Relaxed structures: CdMnTi2O6

Biaxial strain was applied to CdMnTi2O6 in the (0001) plane. Positive strain is tensile. The atoms and the rest of the lattice relaxed, so that the only stress is the imposed one.

CdMnTi2O6 (R3), -0.75% biaxial strain in the (0001) plane, spin-polarized, relaxed in PBE (Quantum ESPRESSO):
{"group": "R3", "cell": {"a": 5.186, "c": 14.713}, "sites": [["Cd", "3a", 0, 0, 0.636], ["Mn", "3a", 0, 0, 0.3588], ["O", "9b", 0.0101, 0.362, 0.4254], ["O", "9b", 0.0673, 0.719, 0.9104], ["Ti", "3a", 0, 0, 0.1473], ["Ti", "3a", 0, 0, 0.8505]]}

CdMnTi2O6 (R3), +0.75% biaxial strain in the (0001) plane, spin-polarized, relaxed in PBE (Quantum ESPRESSO):
{"group": "R3", "cell": {"a": 5.264, "c": 14.516}, "sites": [["Cd", "3a", 0, 0, 0.6343], ["Mn", "3a", 0, 0, 0.3601], ["O", "9b", 0.0092, 0.3631, 0.4252], ["O", "9b", 0.0672, 0.7195, 0.9106], ["Ti", "3a", 0, 0, 0.1465], ["Ti", "3a", 0, 0, 0.8515]]}

CdMnTi2O6 (R3), +1.5% biaxial strain in the (0001) plane, spin-polarized, relaxed in PBE (Quantum ESPRESSO):
{"group": "R3", "cell": {"a": 5.304, "c": 14.423}, "sites": [["Cd", "3a", 0, 0, 0.6336], ["Mn", "3a", 0, 0, 0.3607], ["O", "9b", 0.0086, 0.3635, 0.4251], ["O", "9b", 0.067, 0.7197, 0.9107], ["Ti", "3a", 0, 0, 0.1461], ["Ti", "3a", 0, 0, 0.852]]}

CdMnTi2O6 (R3), +1.5% biaxial strain in the (0001) plane, other dimensions held, spin-polarized, relaxed in PBE (Quantum ESPRESSO):
{"group": "R3", "cell": {"a": 5.304, "c": 14.615}, "sites": [["Cd", "3a", 0, 0, 0.6346], ["Mn", "3a", 0, 0, 0.3607], ["O", "9b", 0.0081, 0.3636, 0.4254], ["O", "9b", 0.0662, 0.7194, 0.9101], ["Ti", "3a", 0, 0, 0.1464], ["Ti", "3a", 0, 0, 0.8519]]}
